Relaxed structures from a DFT study of interstitial N in GaP (F-43m)

They can include metastable forms and reference structures, such as a clean host or a free molecule. Learned potentials proposed many of the starting structures, and made any amorphous part.

A periodic cell (Ga27NP27, net moment 1 μB), relaxed in HSE06:
55
Lattice="-8.178 0 8.178 0 8.178 8.178 -8.178 8.178 0" pbc="T T T"
Ga -2.731 5.413 2.719
Ga -5.469 8.112 2.71
Ga -8.25 5.666 2.794
P -4.098 4.059 4.091
P -6.785 6.842 4.142
P -9.535 9.542 4.087
Ga -10.834 5.707 5.362
Ga -5.454 5.416 5.459
Ga -2.728 8.103 5.464
Ga -8.147 8.226 5.478
Ga -10.911 10.881 5.458
Ga -8.175 13.593 5.463
Ga -8.081 2.529 5.554
P -6.819 4.045 6.816
P -4.105 6.771 6.842
P -12.273 9.512 6.823
P -6.788 9.582 6.84
P -9.543 12.231 6.828
P -9.485 6.853 6.853
Ga -8.172 5.418 8.181
Ga -10.924 8.127 8.171
Ga -5.451 8.176 8.183
Ga -13.628 10.875 8.191
Ga -8.181 10.906 8.22
Ga -10.897 13.595 8.193
Ga -5.454 13.556 8.167
Ga -8.168 16.309 8.175
P -9.539 4.057 9.53
P -12.281 6.755 9.529
P -6.796 6.778 9.533
P -9.535 9.446 9.5
P -14.992 9.498 9.537
P -4.112 9.593 9.512
P -9.585 15.041 9.504
P -12.247 12.216 9.557
P -6.906 12.318 9.628
Ga -11.024 10.656 10.815
Ga -8.176 8.118 10.902
Ga -2.751 8.234 10.869
Ga -16.344 10.885 10.894
Ga -5.494 10.916 10.902
Ga -13.623 13.587 10.904
N -9.601 13.258 12.178
P -12.319 15.05 12.204
P -9.54 6.761 12.267
P -12.323 9.412 12.281
P -6.784 9.463 12.252
P -14.985 12.238 12.272
P -9.694 11.657 12.399
Ga -13.584 10.903 13.622
Ga -13.633 16.326 13.639
P -12.173 12.32 14.888
P -9.546 9.446 15.029
P -14.982 14.948 14.997
Ga -10.9 10.914 16.301

A periodic cell (Ga27NP27, charge -1), relaxed in HSE06:
55
Lattice="-8.178 0 8.178 0 8.178 8.178 -8.178 8.178 0" pbc="T T T"
Ga -5.438 5.464 0.027
Ga -5.426 2.728 2.739
Ga -8.171 5.469 2.734
Ga -10.868 8.168 2.727
Ga -5.444 8.21 2.765
Ga -8.255 10.854 2.818
P -4.06 4.089 4.106
P -6.802 6.815 4.114
P -9.574 9.469 4.141
Ga -8.18 2.749 5.467
Ga -5.419 5.464 5.472
Ga -8.193 8.126 5.506
Ga -13.591 8.221 5.464
Ga -10.884 10.895 5.476
Ga -5.511 10.771 5.641
P -9.372 12.229 6.713
P -6.796 4.102 6.826
P -4.025 6.817 6.817
P -9.569 6.768 6.856
P -12.251 9.562 6.857
P -6.838 9.4 6.957
Ga -10.689 13.63 8.015
Ga -10.888 2.74 8.187
Ga -8.163 5.439 8.213
Ga -5.415 8.106 8.243
Ga -16.274 8.242 8.208
Ga -10.887 8.188 8.214
Ga -8.17 10.869 8.23
Ga -13.59 10.972 8.229
P -12.045 12.337 9.335
P -9.483 15.018 9.508
P -9.53 4.074 9.579
P -12.26 6.828 9.579
P -6.813 6.804 9.585
P -4.06 9.532 9.554
P -14.959 9.614 9.6
P -9.574 9.573 9.602
P -6.803 12.267 9.565
Ga -5.159 5.579 10.675
Ga -10.875 5.468 10.927
Ga -8.171 8.207 10.914
Ga -11.01 10.987 10.941
N -13.734 12.165 11.445
P -9.495 6.823 12.288
P -12.287 9.568 12.325
P -6.804 9.563 12.285
P -9.541 12.283 12.273
P -12.227 15.052 12.274
P -15.022 12 12.415
Ga -10.886 8.201 13.61
Ga -16.209 13.645 13.569
Ga -10.941 13.614 13.626
P -9.52 9.544 15.01
P -12.29 12.248 15.019
P -14.943 15.031 15.009

A periodic cell (Ga27NP27, charge -3), relaxed in HSE06:
55
Lattice="-8.178 0 8.178 0 8.178 8.178 -8.178 8.178 0" pbc="T T T"
Ga -0.015 0.023 0.014
Ga -2.746 2.743 0.052
Ga -5.474 5.467 0.068
Ga -2.736 0.067 2.739
Ga -0.053 2.741 2.748
Ga -8.139 5.467 2.733
Ga -2.735 5.468 2.737
Ga -5.464 8.152 2.743
P -4.102 4.095 4.106
P -6.837 6.838 4.115
P -9.537 9.54 4.122
Ga -5.469 0.066 5.471
Ga -8.155 2.742 5.459
Ga -5.469 5.469 5.473
Ga -0.065 5.465 5.476
Ga -2.742 8.155 5.463
Ga -10.91 10.91 5.477
Ga -8.195 8.176 5.56
P -9.633 6.739 6.749
P -6.839 4.11 6.841
P -4.111 6.839 6.841
P -12.264 9.538 6.849
P -6.769 9.6 6.772
P -9.536 12.261 6.85
Ga -2.731 5.465 8.143
Ga -5.46 2.74 8.154
Ga -8.187 5.559 8.195
Ga -10.823 8.176 8.189
Ga -5.56 8.174 8.201
Ga -8.19 10.814 8.194
P -12.267 12.284 9.392
P -9.542 4.112 9.545
P -12.269 6.839 9.547
P -4.118 9.54 9.54
P -6.845 12.261 9.539
P -6.739 6.733 9.646
P -14.999 9.56 9.565
P -9.61 9.6 9.617
P -9.554 15.005 9.558
Ga -8.183 8.174 10.825
Ga -5.473 10.91 10.912
Ga -11.139 11.146 11.14
Ga -13.409 13.421 11.153
P -9.544 6.838 12.272
P -12.284 9.399 12.281
P -6.845 9.54 12.268
P -15.17 12.285 12.296
N -12.276 12.269 12.289
P -9.391 12.291 12.268
P -12.279 15.183 12.284
Ga -13.426 11.145 13.429
Ga -11.147 13.428 13.418
P -9.564 9.563 14.999
P -15.006 15.005 15.008
P -12.295 12.29 15.175

A periodic cell (Ga27NP27, charge -2, net moment 1 μB), relaxed in HSE06:
55
Lattice="-8.178 0 8.178 0 8.178 8.178 -8.178 8.178 0" pbc="T T T"
Ga -0.014 0.019 0.015
Ga -2.739 2.746 0.035
Ga -5.481 5.463 0.047
Ga -2.727 0.091 2.733
Ga -5.471 2.737 2.737
Ga -0.026 2.745 2.744
Ga -8.171 5.462 2.728
Ga -2.733 5.46 2.737
Ga -5.478 8.126 2.731
P -4.101 4.096 4.106
P -6.848 6.818 4.115
P -9.526 9.559 4.119
Ga -5.477 0.091 5.478
Ga -8.181 2.747 5.465
Ga -5.471 5.459 5.472
Ga -0.035 5.461 5.482
Ga -2.727 8.128 5.477
Ga -8.197 8.179 5.537
Ga -10.911 10.914 5.473
P -6.845 4.111 6.842
P -9.622 6.762 6.763
P -4.113 6.821 6.848
P -6.782 9.592 6.788
P -9.539 12.268 6.841
P -12.266 9.557 6.855
Ga -5.467 2.744 8.171
Ga -2.723 5.462 8.163
Ga -8.189 5.553 8.195
Ga -10.848 8.18 8.187
Ga -5.533 8.178 8.204
Ga -8.191 10.848 8.195
P -12.264 12.28 9.444
P -9.537 4.111 9.545
P -12.268 6.821 9.54
P -4.114 9.558 9.534
P -6.842 12.269 9.549
P -6.752 6.756 9.632
P -14.997 9.552 9.565
P -9.598 9.592 9.603
P -9.559 15.014 9.56
Ga -8.181 8.178 10.85
Ga -11.1 11.031 11.089
Ga -13.424 13.492 11.126
P -9.533 6.819 12.273
P -12.282 9.375 12.282
P -6.855 9.561 12.271
P -15.1 12.281 12.299
N -12.279 12.298 12.284
P -9.462 12.284 12.266
P -12.279 15.214 12.284
Ga -11.136 13.496 13.441
Ga -13.464 11.03 13.476
P -9.564 9.553 15
P -15 15.014 15.006
P -12.297 12.284 15.12

A periodic cell (Ga27NP27, charge +1), relaxed in DD-RSH-CAM:
55
Lattice="-8.178 0 8.178 0 8.178 8.178 -8.178 8.178 0" pbc="T T T"
Ga -5.446 2.815 2.649
Ga -2.702 5.408 2.707
Ga -5.44 8.124 2.716
Ga -8.226 10.735 2.68
P -4.086 4.093 4.088
P -6.823 6.795 4.085
P -9.598 9.459 4.124
Ga -2.65 2.809 5.442
Ga -2.714 8.122 5.442
Ga -8.179 13.496 5.376
Ga -5.459 0.794 5.455
Ga -8.26 2.816 5.467
Ga -5.454 5.455 5.452
Ga -8.194 8.123 5.467
Ga -5.453 10.816 5.457
P -6.818 4.095 6.823
P -9.556 6.756 6.826
P -4.085 6.791 6.823
P -6.825 9.473 6.827
P -9.51 12.288 6.864
P -12.128 9.733 6.957
Ga -8.2 5.408 8.207
Ga -10.894 8.111 8.193
Ga -5.466 8.122 8.194
Ga -2.679 10.738 8.229
Ga -8.174 10.853 8.172
Ga -5.373 13.5 8.183
Ga -10.884 13.66 8.204
Ga -5.464 2.81 8.259
P -9.541 4 9.546
P -12.263 6.755 9.529
P -14.959 9.46 9.489
P -9.539 9.509 9.547
P -6.867 12.291 9.506
P -9.54 15.059 9.542
P -6.816 6.754 9.563
P -4.128 9.465 9.597
P -12.222 12.288 9.578
Ga -8.186 8.11 10.9
Ga -10.913 10.854 10.914
Ga -13.707 13.498 10.909
Ga -8.203 13.661 10.884
Ga -11.055 16.274 11.049
P -6.96 9.741 12.13
P -15.041 12.077 12.221
P -9.579 12.291 12.222
P -9.524 6.754 12.268
P -12.259 9.475 12.264
P -12.502 14.709 12.512
N -13.638 15.277 13.629
Ga -10.901 13.502 13.716
P -14.759 14.707 14.76
P -9.49 9.464 14.958
P -12.218 12.081 15.045
Ga -16.212 16.277 16.207

A periodic cell (Ga27NP27, net moment 1 μB), relaxed in DD-RSH-CAM:
55
Lattice="-8.178 0 8.178 0 8.178 8.178 -8.178 8.178 0" pbc="T T T"
Ga -2.73 5.408 2.72
Ga -5.473 8.105 2.708
Ga -8.174 10.872 2.721
Ga -8.263 5.659 2.804
P -4.097 4.061 4.097
P -6.79 6.843 4.148
P -9.543 9.525 4.09
Ga -10.828 5.704 5.359
Ga -5.455 5.417 5.459
Ga -2.727 8.107 5.457
Ga -8.137 8.238 5.488
Ga -10.907 10.877 5.457
Ga -8.171 13.586 5.453
Ga -8.073 2.524 5.561
P -6.817 4.047 6.818
P -4.099 6.772 6.837
P -12.27 9.508 6.816
P -6.776 9.602 6.848
P -9.547 12.242 6.823
P -9.48 6.861 6.851
Ga -8.175 5.418 8.177
Ga -10.92 8.127 8.172
Ga -5.451 8.17 8.179
Ga -13.625 10.871 8.185
Ga -8.184 10.914 8.22
Ga -10.904 13.592 8.194
Ga -5.453 13.552 8.173
Ga -8.163 16.303 8.185
P -9.534 4.057 9.531
P -12.276 6.755 9.53
P -6.801 6.779 9.53
P -9.528 9.448 9.502
P -14.99 9.504 9.54
P -4.121 9.606 9.498
P -9.593 15.038 9.505
P -12.258 12.216 9.56
P -6.913 12.32 9.633
Ga -11.024 10.662 10.807
Ga -8.18 8.115 10.905
Ga -2.764 8.238 10.858
Ga -5.495 10.918 10.904
Ga -13.625 13.595 10.903
N -9.599 13.253 12.195
P -12.316 15.056 12.204
P -9.541 6.758 12.267
P -12.323 9.413 12.274
P -6.785 9.463 12.25
P -14.982 12.233 12.259
P -9.695 11.66 12.41
Ga -13.572 10.909 13.616
Ga -13.638 16.318 13.643
P -12.167 12.329 14.886
P -9.544 9.438 15.03
P -14.987 14.941 15
Ga -10.893 10.915 16.294

A periodic cell (Ga27NP27, charge -1), relaxed in DD-RSH-CAM:
55
Lattice="-8.178 0 8.178 0 8.178 8.178 -8.178 8.178 0" pbc="T T T"
Ga -5.438 5.465 0.027
Ga -5.426 2.729 2.739
Ga -8.172 5.468 2.733
Ga -10.87 8.166 2.727
Ga -5.444 8.21 2.766
Ga -8.255 10.854 2.817
P -4.059 4.09 4.107
P -6.803 6.815 4.114
P -9.575 9.467 4.142
Ga -8.181 2.749 5.467
Ga -5.418 5.464 5.472
Ga -8.193 8.124 5.506
Ga -13.593 8.225 5.465
Ga -10.885 10.894 5.477
Ga -5.511 10.77 5.641
P -9.362 12.227 6.703
P -6.796 4.102 6.825
P -4.025 6.818 6.819
P -9.572 6.767 6.855
P -12.253 9.564 6.861
P -6.839 9.396 6.961
Ga -10.679 13.631 8.006
Ga -10.888 2.74 8.186
Ga -8.163 5.437 8.212
Ga -5.416 8.1 8.248
Ga -16.274 8.244 8.209
Ga -10.887 8.188 8.215
Ga -8.171 10.867 8.232
Ga -13.591 10.974 8.232
P -12.039 12.338 9.328
P -9.483 15.02 9.507
P -9.53 4.074 9.578
P -12.261 6.829 9.58
P -6.819 6.801 9.592
P -4.06 9.533 9.553
P -14.96 9.615 9.601
P -9.58 9.578 9.607
P -6.803 12.267 9.564
Ga -5.159 5.574 10.677
Ga -10.875 5.469 10.926
Ga -8.174 8.21 10.915
Ga -11.017 10.988 10.943
N -13.728 12.158 11.441
P -9.495 6.823 12.288
P -12.287 9.566 12.328
P -6.805 9.566 12.285
P -9.542 12.282 12.271
P -12.232 15.051 12.278
P -15.016 12.003 12.409
Ga -10.885 8.2 13.611
Ga -16.2 13.649 13.563
Ga -10.942 13.611 13.625
P -9.521 9.543 15.01
P -12.292 12.249 15.019
P -14.942 15.034 15.011

A periodic cell (Ga27NP27, charge -3), relaxed in DD-RSH-CAM:
55
Lattice="-8.178 0 8.178 0 8.178 8.178 -8.178 8.178 0" pbc="T T T"
Ga -0.015 0.024 0.014
Ga -2.745 2.742 0.054
Ga -5.476 5.469 0.069
Ga -2.734 0.069 2.737
Ga -0.054 2.74 2.746
Ga -8.137 5.469 2.732
Ga -2.734 5.468 2.736
Ga -5.466 8.15 2.741
P -4.102 4.095 4.106
P -6.84 6.841 4.119
P -9.534 9.538 4.125
Ga -5.47 0.067 5.473
Ga -8.154 2.741 5.46
Ga -5.47 5.469 5.474
Ga -0.066 5.467 5.477
Ga -2.741 8.153 5.465
Ga -10.909 10.909 5.478
Ga -8.195 8.175 5.568
P -9.643 6.729 6.739
P -6.842 4.113 6.844
P -4.115 6.842 6.844
P -6.758 9.61 6.762
P -12.261 9.536 6.852
P -9.533 12.257 6.853
Ga -2.729 5.467 8.142
Ga -5.462 2.738 8.153
Ga -8.187 5.567 8.195
Ga -10.815 8.175 8.189
Ga -5.568 8.173 8.201
Ga -8.19 10.806 8.194
P -12.267 12.285 9.389
P -9.539 4.115 9.541
P -12.266 6.842 9.544
P -4.121 9.538 9.536
P -6.848 12.258 9.536
P -14.999 9.561 9.565
P -9.621 9.61 9.627
P -9.554 15.007 9.558
P -6.729 6.723 9.656
Ga -8.182 8.173 10.817
Ga -5.473 10.909 10.911
Ga -11.14 11.147 11.141
Ga -13.406 13.417 11.156
P -9.541 6.841 12.269
P -12.284 9.396 12.281
P -6.848 9.537 12.264
P -15.172 12.286 12.296
N -12.276 12.267 12.289
P -9.389 12.292 12.268
P -12.279 15.186 12.283
Ga -13.424 11.145 13.427
Ga -11.15 13.425 13.415
P -9.564 9.564 14.998
P -15.007 15.007 15.009
P -12.295 12.291 15.177

A periodic cell (Ga27NP27, charge -2, net moment 1 μB), relaxed in DD-RSH-CAM:
55
Lattice="-8.178 0 8.178 0 8.178 8.178 -8.178 8.178 0" pbc="T T T"
Ga -0.014 0.02 0.015
Ga -2.738 2.746 0.034
Ga -5.483 5.464 0.046
Ga -2.724 0.094 2.73
Ga -5.471 2.737 2.737
Ga -0.024 2.746 2.743
Ga -8.172 5.462 2.727
Ga -2.733 5.459 2.737
Ga -5.481 8.123 2.728
P -4.101 4.096 4.106
P -6.85 6.818 4.116
P -9.523 9.56 4.12
Ga -5.48 0.094 5.48
Ga -8.183 2.748 5.465
Ga -5.47 5.458 5.472
Ga -0.033 5.461 5.483
Ga -2.725 8.125 5.48
Ga -8.197 8.178 5.539
Ga -10.911 10.914 5.473
P -6.846 4.111 6.842
P -9.628 6.756 6.756
P -4.114 6.821 6.849
P -6.777 9.596 6.783
P -9.538 12.267 6.842
P -12.265 9.558 6.857
Ga -5.468 2.744 8.172
Ga -2.722 5.462 8.164
Ga -8.189 5.556 8.195
Ga -10.846 8.178 8.187
Ga -5.536 8.177 8.204
Ga -8.19 10.845 8.195
P -12.263 12.28 9.446
P -9.536 4.112 9.544
P -12.267 6.821 9.539
P -4.115 9.559 9.531
P -6.843 12.269 9.548
P -6.746 6.75 9.639
P -14.997 9.553 9.565
P -9.603 9.596 9.608
P -9.559 15.016 9.56
Ga -8.181 8.177 10.848
Ga -11.104 11.027 11.092
Ga -13.421 13.493 11.129
P -9.532 6.818 12.271
P -12.282 9.368 12.282
P -6.857 9.562 12.269
P -15.098 12.282 12.301
N -12.278 12.302 12.284
P -9.465 12.284 12.265
P -12.279 15.221 12.284
Ga -11.138 13.497 13.439
Ga -13.46 11.026 13.473
P -9.564 9.554 15
P -15.001 15.016 15.006
P -12.298 12.284 15.118

A periodic cell (Ga27NP27, net moment 1 μB), relaxed in HSE06:
55
Lattice="-8.178 0 8.178 0 8.178 8.178 -8.178 8.178 0" pbc="T T T"
Ga -2.711 2.706 0.047
Ga -8.189 8.172 0.032
Ga -5.446 5.452 0.06
Ga -5.443 2.722 2.765
Ga -8.18 5.458 2.765
Ga -2.731 5.459 2.76
Ga -10.895 8.176 2.793
Ga -5.462 8.191 2.754
P -9.437 9.628 4.043
P -4.078 4.091 4.121
P -6.81 6.823 4.118
Ga -10.845 10.916 5.442
Ga -8.183 2.724 5.473
Ga -5.445 5.46 5.479
Ga -8.164 8.223 5.454
Ga -2.741 8.188 5.472
Ga -0.115 5.551 5.66
Ga -5.373 10.789 5.698
P -6.818 4.093 6.824
P -9.569 6.842 6.769
P -4.079 6.813 6.85
P -12.234 9.514 6.756
P -6.82 9.474 6.947
P -9.571 12.253 6.918
Ga -8.213 5.487 8.134
Ga -13.596 10.872 8.116
Ga -5.433 8.149 8.245
Ga -10.907 8.182 8.179
Ga -10.903 13.633 8.225
Ga -8.18 10.892 8.258
P -9.579 4.141 9.51
P -6.869 6.839 9.517
P -14.949 9.501 9.475
P -12.238 12.22 9.487
P -12.257 6.834 9.578
P -9.567 9.525 9.588
P -4.076 9.531 9.591
P -6.81 12.267 9.594
P -9.544 14.997 9.586
Ga -8.083 2.805 10.674
Ga -5.513 5.376 10.691
Ga -8.184 8.179 10.938
Ga -10.926 10.911 10.938
N -14.904 12.222 11.291
P -12.355 14.9 12.22
P -9.544 6.816 12.306
P -6.817 9.534 12.293
P -12.298 9.561 12.313
P -9.55 12.262 12.29
P -15.13 12.123 12.89
Ga -10.942 13.626 13.622
Ga -13.634 16.315 13.619
P -9.541 9.534 15.017
P -12.221 12.275 15.083
P -14.977 15.02 15.071

A periodic cell (Ga27NP27, net moment 1 μB), relaxed in DD-RSH-CAM:
55
Lattice="-8.178 0 8.178 0 8.178 8.178 -8.178 8.178 0" pbc="T T T"
Ga -2.714 2.706 0.046
Ga -8.188 8.17 0.033
Ga -5.444 5.452 0.061
Ga -5.444 2.722 2.765
Ga -8.183 5.457 2.766
Ga -2.732 5.457 2.764
Ga -10.898 8.176 2.801
Ga -5.459 8.188 2.757
P -9.433 9.635 4.036
P -4.081 4.089 4.124
P -6.811 6.822 4.119
Ga -10.839 10.917 5.44
Ga -8.183 2.721 5.478
Ga -5.442 5.463 5.481
Ga -8.165 8.226 5.45
Ga -2.743 8.187 5.471
Ga -0.114 5.553 5.656
Ga -5.37 10.788 5.697
P -12.233 9.517 6.749
P -6.814 4.093 6.822
P -9.567 6.843 6.766
P -4.076 6.815 6.856
P -6.824 9.476 6.948
P -9.569 12.254 6.919
Ga -8.212 5.485 8.131
Ga -13.595 10.868 8.115
Ga -10.907 8.182 8.175
Ga -5.434 8.151 8.248
Ga -10.901 13.633 8.231
Ga -8.181 10.893 8.259
P -9.582 4.144 9.508
P -6.872 6.839 9.518
P -14.946 9.498 9.478
P -12.239 12.217 9.489
P -12.252 6.836 9.578
P -9.568 9.521 9.586
P -4.075 9.531 9.593
P -6.811 12.27 9.595
P -9.545 15.002 9.59
Ga -8.08 2.809 10.67
Ga -5.523 5.368 10.694
Ga -8.182 8.181 10.939
Ga -10.92 10.911 10.937
N -14.914 12.22 11.289
P -12.364 14.896 12.217
P -9.544 6.818 12.303
P -6.815 9.536 12.296
P -12.295 9.564 12.31
P -9.549 12.261 12.296
P -15.133 12.118 12.881
Ga -10.943 13.629 13.618
Ga -13.634 16.314 13.619
P -9.545 9.53 15.019
P -12.22 12.279 15.08
P -14.974 15.018 15.071

A periodic cell (Ga27NP27, atomic moments summing to 0.5 μB), relaxed in r2SCAN:
55
Lattice="-8.178 0 8.178 0 8.178 8.178 -8.178 8.178 0" pbc="T T T"
Ga -2.711 5.429 2.728
Ga -5.441 8.145 2.721
Ga -8.194 10.838 2.707
P -4.079 4.064 4.083
P -6.811 6.79 4.08
P -9.555 9.48 4.071
Ga -8.26 13.381 5.341
Ga -8.213 2.781 5.432
Ga -5.447 5.434 5.445
Ga -8.187 8.144 5.445
Ga -5.439 10.825 5.447
Ga -10.912 10.852 5.429
Ga -5.541 0.256 5.518
Ga -2.705 8.14 5.458
P -6.819 4.093 6.821
P -9.554 6.788 6.817
P -4.074 6.781 6.813
P -6.814 9.484 6.816
P -9.578 12.162 6.817
P -12.231 9.579 6.868
Ga -8.117 0.216 8.112
Ga -5.433 2.771 8.204
Ga -8.189 5.439 8.19
Ga -10.903 8.15 8.184
Ga -5.437 8.146 8.183
Ga -8.178 10.839 8.183
Ga -2.728 10.859 8.19
Ga -10.86 13.626 8.167
Ga -5.354 13.433 8.268
P -9.544 4.048 9.542
P -12.267 6.768 9.533
P -6.809 6.79 9.548
P -9.456 15.034 9.45
P -9.549 9.504 9.563
P -4.084 9.499 9.556
P -14.942 9.566 9.572
P -6.829 12.19 9.573
P -12.244 12.304 9.56
Ga -8.176 8.138 10.913
Ga -10.901 10.906 10.903
Ga -5.443 10.879 10.903
Ga -13.642 13.623 10.943
Ga -8.179 13.641 10.869
Ga -10.917 16.279 10.9
P -6.877 9.6 12.217
P -14.982 12.134 12.213
P -9.571 12.317 12.248
P -9.516 6.759 12.29
P -12.235 9.494 12.251
P -12.374 15.038 12.356
Ga -10.961 13.641 13.638
P -14.863 14.39 14.843
N -15.084 15.991 14.935
P -9.579 9.587 14.951
P -12.231 12.166 14.99
